Relaxed structures: CrTiCN

The amount of W in strained CrTiCN was varied, by putting it in place of one Ti atom in cells of 28 and 16 atoms. In each cell the atoms and the lattice normal to the strained plane relaxed.

CrTiCN (R3m), under +2% of biaxial strain in the (0001) plane, spin-polarized, not the ground state, relaxed in PBEsol (VASP):
{"group": "R3m", "cell": {"a": 3.019, "c": 13.987}, "sites": [["C", "3a", 0, 0, 0.255], ["Cr", "3a", 0, 0, 0.9967], ["N", "3a", 0, 0, 0.749], ["Ti", "3a", 0, 0, 0.4993]]}

CrTiCN (R3m), under +2% of biaxial strain in the (0001) plane, spin-polarized, not the ground state, relaxed in r2SCAN (GPAW) (doubtful):
{"group": "R3m", "cell": {"a": 3.019, "c": 14.402}, "sites": [["C", "3a", 0, 0, 0.2531], ["Cr", "3a", 0, 0, 0.9964], ["N", "3a", 0, 0, 0.7508], ["Ti", "3a", 0, 0, 0.4998]]}

W substituting for Ti in CrTiCN (R3m), under +2% of biaxial strain in the (0001) plane, 14.3% W, spin-polarized, not the ground state, relaxed in PBEsol (VASP):
{"group": "R3", "cell": {"a": 7.987, "c": 14.051}, "sites": [["C", "3a", 0, 0, 0.3977], ["C", "9b", 0.0474, 0.8095, 0.0638], ["C", "9b", 0.1404, 0.4243, 0.3993], ["Cr", "3a", 0, 0, 0.1392], ["Cr", "9b", 0.052, 0.8106, 0.8053], ["Cr", "9b", 0.1409, 0.4272, 0.1363], ["N", "3a", 0, 0, 0.8924], ["N", "9b", 0.0457, 0.8122, 0.5597], ["N", "9b", 0.1438, 0.4293, 0.8919], ["Ti", "9b", 0.0472, 0.8091, 0.308], ["Ti", "9b", 0.1437, 0.4302, 0.6411], ["W", "3a", 0, 0, 0.6547]]}

W substituting for Ti in CrTiCN (R3m), under +2% of biaxial strain in the (0001) plane, 25% W, spin-polarized, not the ground state, relaxed in PBEsol (VASP):
{"group": "R3m", "cell": {"a": 6.037, "c": 14.082}, "sites": [["C", "3a", 0, 0, 0.2458], ["C", "9b", 0.0059, 0.503, 0.244], ["Cr", "3a", 0, 0, 0.5114], ["Cr", "9b", 0.0002, 0.5001, 0.5049], ["N", "3a", 0, 0, 0.7514], ["N", "9b", 0.0057, 0.5028, 0.7496], ["Ti", "9b", 0.0016, 0.5008, 0.0023], ["W", "3a", 0, 0, 0.9894]]}

W substituting for Ti in CrTiCN (R3m), under +2% of biaxial strain in the (0001) plane, 25% W, spin-polarized, not the ground state, relaxed in r2SCAN (GPAW) (doubtful):
{"group": "R3m", "cell": {"a": 6.037, "c": 14.491}, "sites": [["C", "3a", 0, 0, 0.2484], ["C", "9b", 0.0008, 0.5004, 0.2464], ["Cr", "3a", 0, 0, 0.509], ["Cr", "9b", 0.1668, 0.3336, 0.8374], ["N", "3a", 0, 0, 0.7493], ["N", "9b", 0.0037, 0.5018, 0.7485], ["Ti", "9b", 0.0028, 0.5014, 0.002], ["W", "3a", 0, 0, 0.9902]]}
